Relaxed structures: MgGeO3

In MgGeO3, one O atom in 24 (site 2 of 3) was replaced by P or S. All runs used one cell of 40 atoms, in which the atoms and the lattice relaxed.

MgGeO3 (C2/c), relaxed in HSE06:
{"group": "C2/c", "cell": {"a": 9.624, "b": 8.958, "c": 5.167, "beta": 101.12}, "sites": [["Ge", "8f", 0.1999, 0.4056, 0.2891], ["Mg", "4e", 0, 0.0933, 0.25], ["Mg", "4e", 0, 0.2684, 0.75], ["O", "8f", 0.1162, 0.0905, 0.6316], ["O", "8f", 0.1167, 0.2575, 0.1184], ["O", "8f", 0.1401, 0.4311, 0.596]]}

P substituting for O (site 2 of 3) in MgGeO3 (C2/c), 1 in 24, spin-polarized, relaxed in HSE06:
40
Lattice="-3.9146 -4.6298 -5.1229 -3.8013 4.5326 -5.1235 5.8805 4.6547 -5.1225" pbc="T T T"
Mg -2.105 3.679 -14.064
O -1.307 3.711 -12.134
Ge 0.391 3.745 -11.732
Mg -2.552 2.136 -11.496
O 1.068 2.415 -10.881
O -4.076 0.415 -10.65
O 0.772 5.206 -10.74
O -1.784 5.386 -9.653
O -1.831 2.175 -9.624
O -6.757 0.695 -9.523
Ge -5.043 0.801 -9.184
Ge -0.113 5.452 -9.176
Mg 1.736 2.465 -8.973
Mg -3.05 3.691 -8.955
Ge -1.236 0.831 -8.744
O 0.48 0.809 -8.389
O -4.375 2.139 -8.343
O 0.584 6.761 -8.285
O -4.649 -0.66 -8.174
O 0.222 3.976 -8.191
P -2.041 -2.491 -7.148
O -2.064 0.72 -7.141
O 2.489 2.445 -7.095
O 2.792 5.274 -7.137
O -2.38 3.656 -7.015
Ge -0.674 3.723 -6.642
Mg 1.283 0.892 -6.441
Mg -3.595 2.045 -6.426
Ge 3.115 3.761 -6.201
Ge -1.601 -0.692 -6.082
O -0.04 2.339 -5.856
O 4.818 3.747 -5.793
O 0.11 -0.661 -5.73
O -2.589 -0.557 -4.577
O 2.293 4.013 -4.636
O -2.84 2.201 -4.503
Mg 0.574 2.505 -4.026
Ge -2.248 0.884 -3.586
O -0.544 0.847 -3.215
Mg 0.061 0.671 -1.216

P substituting for O (site 2 of 3) in MgGeO3 (C2/c), 1 in 24, spin-polarized, relaxed in PBEsol:
40
Lattice="-3.9227 -4.6115 -5.159 -3.8187 4.5171 -5.1545 5.8379 4.6293 -5.1104" pbc="T T T"
Mg -2.16 3.677 -14.118
O -1.379 3.693 -12.181
Ge 0.327 3.727 -11.773
Mg -2.623 2.093 -11.524
O 1.022 2.399 -10.913
O 0.731 5.203 -10.782
O -4.053 0.437 -10.7
O -1.858 2.174 -9.66
O -1.844 5.352 -9.699
O -6.782 0.71 -9.607
Ge -5.062 0.825 -9.241
Ge -0.166 5.431 -9.206
Mg 1.697 2.488 -8.998
Mg -3.085 3.689 -8.993
Ge -1.275 0.822 -8.766
O 0.452 0.804 -8.413
O -4.405 2.163 -8.374
O 0.531 6.752 -8.3
O -4.657 -0.655 -8.236
O 0.208 3.943 -8.231
P -2.001 -2.531 -7.226
O -2.115 0.71 -7.155
O 2.459 2.406 -7.113
O 2.728 5.256 -7.127
O -2.421 3.645 -7.041
Ge -0.704 3.723 -6.664
Mg 1.237 0.88 -6.462
Mg -3.625 2.02 -6.453
Ge 3.07 3.726 -6.196
Ge -1.638 -0.732 -6.109
O -0.08 2.327 -5.867
O 4.781 3.723 -5.775
O 0.082 -0.671 -5.741
O -2.636 -0.591 -4.586
O 2.242 3.958 -4.612
O -2.856 2.197 -4.533
Mg 0.555 2.529 -4.033
Ge -2.265 0.874 -3.607
O -0.55 0.843 -3.231
Mg 0.048 0.677 -1.233

P substituting for O (site 2 of 3) in MgGeO3 (C2/c), 1 in 24, spin-polarized, relaxed in r2SCAN:
40
Lattice="-3.9089 -4.6113 -5.1423 -3.8127 4.5201 -5.135 5.8368 4.6241 -5.1041" pbc="T T T"
Mg -2.147 3.664 -14.076
O -1.353 3.69 -12.146
Ge 0.348 3.717 -11.747
Mg -2.602 2.102 -11.5
O 1.02 2.39 -10.885
O 0.744 5.187 -10.761
O -4.071 0.432 -10.69
O -1.816 5.359 -9.667
O -6.765 0.696 -9.553
O -1.854 2.169 -9.633
Ge -5.049 0.807 -9.216
Ge -0.142 5.423 -9.191
Mg 1.707 2.468 -8.976
Mg -3.074 3.686 -8.967
Ge -1.267 0.825 -8.745
O 0.451 0.796 -8.39
O -4.391 2.145 -8.361
O 0.55 6.729 -8.287
O -4.644 -0.662 -8.213
O 0.206 3.943 -8.209
P -2.053 -2.476 -7.159
O -2.096 0.729 -7.136
O 2.461 2.416 -7.091
O 2.738 5.253 -7.112
O -2.401 3.644 -7.024
Ge -0.692 3.702 -6.65
Mg 1.257 0.873 -6.446
Mg -3.616 2.032 -6.436
Ge 3.071 3.732 -6.184
Ge -1.628 -0.693 -6.079
O -0.061 2.321 -5.855
O 4.775 3.716 -5.769
O 0.086 -0.666 -5.728
O -2.62 -0.566 -4.565
O 2.242 3.977 -4.614
O -2.84 2.202 -4.515
Mg 0.575 2.506 -4.03
Ge -2.257 0.886 -3.586
O -0.55 0.838 -3.218
Mg 0.058 0.667 -1.217

S substituting for O (site 2 of 3) in MgGeO3 (C2/c), 1 in 24, relaxed in HSE06:
40
Lattice="-3.9026 -4.5804 -5.1053 -3.8048 4.5049 -5.1127 5.9072 4.6099 -5.1424" pbc="T T T"
Mg -2.04 3.669 -14.075
O -1.291 3.712 -12.128
Ge 0.399 3.723 -11.704
Mg -2.542 2.13 -11.516
O 1.019 2.384 -10.837
O 0.784 5.182 -10.727
O -4.081 0.441 -10.614
O -1.83 2.165 -9.627
O -1.778 5.367 -9.633
O -6.739 0.726 -9.503
Ge -0.101 5.445 -9.154
Ge -5.031 0.795 -9.134
Mg 1.745 2.451 -8.964
Mg -3.046 3.667 -8.943
Ge -1.201 0.832 -8.761
O 0.504 0.814 -8.381
O -4.366 2.142 -8.306
O 0.717 6.714 -8.342
O 0.228 3.963 -8.17
O -4.638 -0.66 -8.123
O -2.064 0.673 -7.173
O 2.827 5.222 -7.169
S -2.032 -2.457 -7.12
O 2.519 2.411 -7.104
O -2.365 3.661 -7.007
Ge -0.662 3.694 -6.624
Mg 1.304 0.879 -6.439
Mg -3.592 2.056 -6.408
Ge 3.16 3.723 -6.217
Ge -1.608 -0.693 -6.093
O -0.023 2.311 -5.842
O 4.862 3.736 -5.817
O 0.094 -0.689 -5.739
O 2.32 3.956 -4.652
O -2.584 -0.564 -4.595
O -2.776 2.205 -4.527
Mg 0.598 2.454 -4.002
Ge -2.236 0.88 -3.594
O -0.532 0.835 -3.221
Mg 0.071 0.735 -1.222

S substituting for O (site 2 of 3) in MgGeO3 (C2/c), 1 in 24, relaxed in PBEsol:
40
Lattice="-3.91 -4.5646 -5.1368 -3.8229 4.4946 -5.1405 5.8694 4.588 -5.1314" pbc="T T T"
Mg -2.089 3.665 -14.121
O -1.356 3.694 -12.169
Ge 0.343 3.706 -11.742
Mg -2.608 2.086 -11.545
O 0.969 2.367 -10.861
O 0.748 5.182 -10.77
O -4.077 0.468 -10.678
O -1.861 2.167 -9.661
O -1.832 5.345 -9.666
O -6.769 0.737 -9.568
Ge -5.053 0.814 -9.188
Ge -0.145 5.433 -9.182
Mg 1.709 2.475 -8.986
Mg -3.078 3.671 -8.976
Ge -1.236 0.828 -8.783
O 0.479 0.806 -8.401
O 0.69 6.693 -8.356
O -4.397 2.163 -8.34
O -4.642 -0.659 -8.183
O 0.209 3.929 -8.209
S -2.037 -2.47 -7.167
O -2.112 0.678 -7.184
O 2.769 5.21 -7.154
O 2.492 2.378 -7.12
O -2.404 3.656 -7.032
Ge -0.69 3.682 -6.648
Mg 1.271 0.863 -6.456
Mg -3.621 2.031 -6.434
Ge 3.121 3.693 -6.212
Ge -1.64 -0.707 -6.108
O -0.054 2.294 -5.854
O 4.83 3.711 -5.8
O 0.073 -0.697 -5.75
O -2.63 -0.584 -4.597
O -2.771 2.215 -4.562
O 2.269 3.91 -4.632
Mg 0.586 2.478 -4.013
Ge -2.251 0.884 -3.607
O -0.537 0.833 -3.231
Mg 0.062 0.733 -1.229

S substituting for O (site 2 of 3) in MgGeO3 (C2/c), 1 in 24, relaxed in r2SCAN:
40
Lattice="-3.9003 -4.5617 -5.1245 -3.8176 4.4914 -5.1247 5.8625 4.5801 -5.1206" pbc="T T T"
Mg -2.086 3.654 -14.085
O -1.341 3.688 -12.139
Ge 0.352 3.693 -11.716
Mg -2.598 2.093 -11.519
O 0.967 2.358 -10.836
O -4.079 0.458 -10.654
O 0.753 5.162 -10.747
O -1.858 2.16 -9.635
O -1.813 5.338 -9.643
O -6.749 0.728 -9.537
Ge -5.039 0.801 -9.165
Ge -0.132 5.415 -9.169
Mg 1.713 2.455 -8.964
Mg -3.072 3.664 -8.953
Ge -1.233 0.827 -8.761
O 0.473 0.8 -8.379
O -4.386 2.147 -8.324
O 0.681 6.678 -8.341
O -4.637 -0.663 -8.163
O 0.21 3.927 -8.187
O -2.1 0.683 -7.166
S -2.05 -2.44 -7.133
O 2.489 2.382 -7.097
O 2.769 5.2 -7.139
O -2.388 3.651 -7.015
Ge -0.682 3.674 -6.633
Mg 1.275 0.86 -6.44
Mg -3.612 2.039 -6.419
Ge 3.115 3.693 -6.196
Ge -1.636 -0.69 -6.088
O -0.047 2.294 -5.841
O 4.817 3.706 -5.789
O 0.069 -0.692 -5.735
O -2.617 -0.573 -4.582
O 2.269 3.92 -4.625
O -2.774 2.206 -4.541
Mg 0.592 2.46 -4.004
Ge -2.248 0.883 -3.592
O -0.542 0.827 -3.221
Mg 0.066 0.728 -1.222
